Crystal record: Zn8S3Se3Te2 (P3m1)

The starting structure is that of ZnS (P6_3mc), with 3/8 of the S replaced by Se and 1/4 of the S replaced by Te in one ordered arrangement.

Method
LDA: plane-wave DFT (our DFT code), gave the structure
HSE06@PBE: hybrid DFT (GPAW), at the LDA geometry
PET-OMat-S: machine-learned potential, relaxed for itself

Computing times, on virtual CPUs of a shared Intel Xeon (Granite Rapids) server
Method | k-points | One run
LDA (our DFT code) | 8×8×1 | 2.9 min on 1 CPU
r2SCAN+D3(BJ)-ATM (our DFT code) | 8×8×1 | 1.8 min on 1 CPU
HSE06@PBE (GPAW) | 5×5×1 | not given
PET-OMat-S | n/a | under 1 s on 1 CPU
One run is the wall time to compute the 16-atom cell from scratch, at fixed geometry with those k-points, plus any analysis of its bands, orbitals and charges, which differs between methods.

Spin-orbit coupling is left out of the properties listed below, though the crystal holds Te. The formation energy's elemental references include the S8 molecule.

Structure
The crystal is trigonal (P3m1). Its primitive cell in extended XYZ format, in Å:
16
Lattice="3.938 0 0 -1.969 3.4104 0 0 0 25.8478" pbc="T T T"
S 1.969 1.137 12.178
S 0 2.274 5.564
S 1.969 1.137 25.224
Zn 1.969 1.137 9.894
Zn 0 2.274 3.261
Zn 0 0 6.227
Zn 0 0 0.029
Zn 1.969 1.137 22.94
Zn 0 2.274 16.054
Zn 0 0 19.281
Zn 0 0 12.83
Se 0 0 2.445
Se 0 2.274 18.471
Se 0 0 15.247
Te 0 0 8.815
Te 0 0 21.86

Properties
Property | LDA | HSE06@PBE | PET-OMat-S
Band gap (eV) | 0.27 | 1.28 | n/a
Formation energy (eV/atom) | −0.635 | n/a | −0.647
Volume per atom (Å³) | 21.70 | n/a | 23.75
Bulk modulus (GPa) | n/a | n/a | 55

The LDA gap is so narrow that the bands may be crossed or inverted. The force field Stillinger-Weber disagrees on the bulk modulus, giving 90 GPa.

Stability
At 0 K, LDA finds no imaginary vibration at the zone centre.